Relaxed structures: Pt3NiAl5

One point defect at a time was put into Pt3NiAl5: Al-on-Ni antisite; Ni interstitial. The perfect cell has 36 atoms. Its lattice was held, and the atoms relaxed.

A neutral Ni interstitial in Pt3NiAl5 (P3m1), 36-atom cell, relaxed in r2SCAN:
{"group": "P3m1", "cell": {"a": 8.293, "c": 10.096}, "sites": [["Al", "1a", 0, 0, 0.2579], ["Al", "1a", 0, 0, 0.758], ["Al", "1b", "1/3", "2/3", 0.9242], ["Al", "1c", "2/3", "1/3", 0.0852], ["Al", "1c", "2/3", "1/3", 0.5789], ["Al", "3d", 0.0059, 0.5029, 0.2681], ["Al", "3d", 0.1675, 0.3351, 0.0891], ["Al", "3d", 0.1713, 0.3427, 0.582], ["Al", "3d", 0.3342, 0.1671, 0.9178], ["Al", "3d", 0.5024, 0.0047, 0.7538], ["Ni", "1a", 0, 0, 0.5108], ["Ni", "1b", "1/3", "2/3", 0.4231], ["Ni", "3d", 0.3405, 0.1703, 0.4176], ["Pt", "1a", 0, 0, 0.0052], ["Pt", "1b", "1/3", "2/3", 0.6758], ["Pt", "1c", "2/3", "1/3", 0.3304], ["Pt", "3d", 0.1642, 0.3283, 0.3372], ["Pt", "3d", 0.3309, 0.1655, 0.6669], ["Pt", "3d", 0.5003, 0.0007, 0.0063]]}

A neutral Ni interstitial in Pt3NiAl5 (P3m1), 36-atom cell, relaxed in PBEsol:
{"group": "P3m1", "cell": {"a": 8.275, "c": 10.086}, "sites": [["Al", "1a", 0, 0, 0.2574], ["Al", "1a", 0, 0, 0.7577], ["Al", "1b", "1/3", "2/3", 0.9247], ["Al", "1c", "2/3", "1/3", 0.0851], ["Al", "1c", "2/3", "1/3", 0.5769], ["Al", "3d", 0.0063, 0.5031, 0.2701], ["Al", "3d", 0.1675, 0.335, 0.0893], ["Al", "3d", 0.172, 0.3441, 0.5808], ["Al", "3d", 0.334, 0.167, 0.9177], ["Al", "3d", 0.5026, 0.0052, 0.7541], ["Ni", "1a", 0, 0, 0.5099], ["Ni", "1b", "1/3", "2/3", 0.4232], ["Ni", "3d", 0.3411, 0.1705, 0.4175], ["Pt", "1a", 0, 0, 0.005], ["Pt", "1b", "1/3", "2/3", 0.6768], ["Pt", "1c", "2/3", "1/3", 0.3293], ["Pt", "3d", 0.1636, 0.3273, 0.3369], ["Pt", "3d", 0.3304, 0.1652, 0.6666], ["Pt", "3d", 0.5004, 0.0008, 0.0068]]}
